La2FeCo3As2N2 (Cm)

La2FeCo3As2N2 was built from LaCo2AsN (Cmcm) by replacing 25% of the Co by Fe in an ordered pattern.

Structure relaxed by PBEsol in the program VASP. Relaxed separately: the machine-learned potential MACE-MPA-0.

Computing times, on virtual CPUs of a shared Intel Xeon server
Method | k-points | One run
PBEsol (VASP) | 9×9×5 | not given
MACE-MPA-0 | n/a | under 1 s on 1 CPU
PBEsol+DMFT (w2dynamics) | 10×10×6 | 15 min on 16 CPUs
One run is the wall time to compute the 10-atom cell from scratch, at fixed geometry with those k-points, plus any analysis of its bands, orbitals and charges, which differs between methods. DMFT's k-points and times are for primitive cells, which can have fewer atoms, and one run covers its bands and all the iterations of its loop.

The density of states is a broadened average over interpolated bands, and can be 20% or more from the value at the Fermi level itself. The spins were started parallel, and another order may lie lower.

The crystal is monoclinic (Cm). Its primitive cell in fractional coordinates:
a, b, c = 5.739, 5.739, 6.852 Å; α, β, γ = 90.31°, 89.69°, 141.72°
N 0.9977 0.0023 0.0012
N 0.0003 0.9997 0.4997
Fe 0.838 0.162 0.0521
Co 0.1613 0.8387 0.9496
Co 0.1653 0.8347 0.5549
Co 0.8356 0.1644 0.4445
As 0.2722 0.7278 0.247
As 0.7286 0.2714 0.7521
La 0.5468 0.4532 0.2536
La 0.4542 0.5458 0.7452

At 0 K, MACE-MPA-0 finds no imaginary vibration in a supercell of 80 atoms.

Property | PBEsol | MACE-MPA-0
Formation energy (eV/atom) | −0.827 | −0.760
Spin moment per atom (μB) | 0.23 | n/a
Volume per atom (Å³) | 13.98 | 14.22
Bulk modulus (GPa) | n/a | 115
Density of states within 0.4 eV of E_F (states/eV per atom) | 0.82 | n/a

It has no band gap in PBEsol, and the states at the Fermi level are mainly Co d and Fe d. Dynamical mean-field theory (PBEsol+DMFT in w2dynamics; U = 8.1 eV and J = 0.88 eV on Co d; U = 7.2 eV and J = 0.82 eV on Fe d; a static U of 2 eV on As p and 6 eV on N p; no 4f states) describes the paramagnet at 600 K. Such results depend on U and J, and some true Mott insulators stay metals. The paramagnet is a Fermi liquid. It has a mass enhancement of 1.7 and unscreened d moments of up to 1.0 μB.